BaPd3Ni2 (P6/mmm)

This crystal was built from BaRh3Ni2 (P6/mmm) by replacing Rh by Pd.

Structure relaxed by PBEsol in a DFT program. Relaxed separately: the hybrid HSE06, the machine-learned potential PET-OMat-S and r2SCAN.

Computing times, on virtual CPUs of a shared AMD EPYC server
Method | k-points | One run
PBEsol | 9×9×10 | 41 s on 1 CPU
r2SCAN | 9×9×10 | 36 s on 1 CPU
HSE06 | 7×7×8 | 1.8 min on 6 CPUs
PET-OMat-S | n/a | under 1 s on 1 CPU
One run is the wall time to compute the 6-atom cell from scratch, at fixed geometry with those k-points, plus any analysis of its bands, orbitals and charges, which differs between methods.

A machine-learned potential finds that this structure, once disturbed, distorts and gains at least 10 meV per atom. The properties listed below are for a state with no moment on Ni. HSE06 tends to make a metal's bands too wide and its moments too large, so a GGA is often nearer to measurement. The density of states is a broadened average over interpolated bands, and can be 20% or more from the value at the Fermi level itself.

The crystal is hexagonal, P6/mmm (No. 191), with a = 5.450 Å, c = 3.978 Å. Its sites are Ni 2c (1/3, 2/3, 0); Pd 3g (0, 1/2, 1/2); Ba 1a (0, 0, 0).

At 0 K, PBEsol finds no imaginary vibration at the zone centre, though PET-OMat-S finds it unstable, with imaginary vibration in a supercell of 48 atoms (down to 49i cm⁻¹).

Property | Method and value
Formation energy (eV/atom) | PBEsol gives −0.177, HSE06 gives −0.205, PET-OMat-S gives −0.184, r2SCAN gives −0.184
Volume per atom (Å³) | PBEsol gives 17.05, HSE06 gives 17.68, PET-OMat-S gives 18.07, r2SCAN gives 17.57
Bulk modulus (GPa) | PBEsol gives 124, PET-OMat-S gives 99, r2SCAN gives 116
Density of states at E_F (states/eV per atom) | PBEsol gives 1.25, HSE06 gives 0.60, r2SCAN gives 1.14
Shear modulus (GPa) | PBEsol gives 50, PET-OMat-S gives 42, r2SCAN gives 44
Debye temperature from elasticity (K) | PBEsol gives 300, PET-OMat-S gives 278, r2SCAN gives 285
Highest phonon at Γ (cm⁻¹) | PBEsol gives 265, PET-OMat-S gives 233, r2SCAN gives 253

It has no band gap in PBEsol, and the states at the Fermi level are mainly Ni d and Pd d. It has none in HSE06 either.